Relaxed structures: InN

The amount of Pd in InN was varied, by putting it in place of one In atom in cells of 32, 16 and 8 atoms. In each cell the atoms and the lattice relaxed.

Pd substituting for In in InN (Fm-3m), 6.25% Pd, relaxed in r2SCAN:
{"group": "Im-3m", "cell": {"a": 9.286}, "sites": [["In", "6b", 0, 0, 0.5], ["In", "24h", 0, 0.2484, 0.2484], ["N", "8c", 0.25, 0.25, 0.25], ["N", "12d", 0, 0.25, 0.5], ["N", "12e", 0, 0, 0.2479], ["Pd", "2a", 0, 0, 0]]}

Pd substituting for In in InN (Fm-3m), 6.25% Pd, relaxed in PBEsol:
{"group": "Im-3m", "cell": {"a": 9.269}, "sites": [["In", "6b", 0, 0, 0.5], ["In", "24h", 0, 0.2483, 0.2483], ["N", "8c", 0.25, 0.25, 0.25], ["N", "12d", 0, 0.25, 0.5], ["N", "12e", 0, 0, 0.2447], ["Pd", "2a", 0, 0, 0]]}

Pd substituting for In in InN (Fm-3m), 12.5% Pd, relaxed in r2SCAN:
{"group": "Fm-3m", "cell": {"a": 9.256}, "sites": [["In", "4b", 0, 0, 0.5], ["In", "24d", 0, 0.25, 0.25], ["N", "8c", 0.25, 0.25, 0.25], ["N", "24e", 0, 0, 0.2461], ["Pd", "4a", 0, 0, 0]]}

Pd substituting for In in InN (Fm-3m), 12.5% Pd, relaxed in PBEsol:
{"group": "Fm-3m", "cell": {"a": 9.235}, "sites": [["In", "4b", 0, 0, 0.5], ["In", "24d", 0, 0.25, 0.25], ["N", "8c", 0.25, 0.25, 0.25], ["N", "24e", 0, 0, 0.2434], ["Pd", "4a", 0, 0, 0]]}

Pd substituting for In in InN (Fm-3m), 25% Pd, relaxed in r2SCAN:
{"group": "Pm-3m", "cell": {"a": 4.598}, "sites": [["In", "3c", 0, 0.5, 0.5], ["N", "1b", 0.5, 0.5, 0.5], ["N", "3d", 0, 0, 0.5], ["Pd", "1a", 0, 0, 0]]}

Pd substituting for In in InN (Fm-3m), 25% Pd, relaxed in PBEsol:
{"group": "Pm-3m", "cell": {"a": 4.584}, "sites": [["In", "3c", 0, 0.5, 0.5], ["N", "1b", 0.5, 0.5, 0.5], ["N", "3d", 0, 0, 0.5], ["Pd", "1a", 0, 0, 0]]}
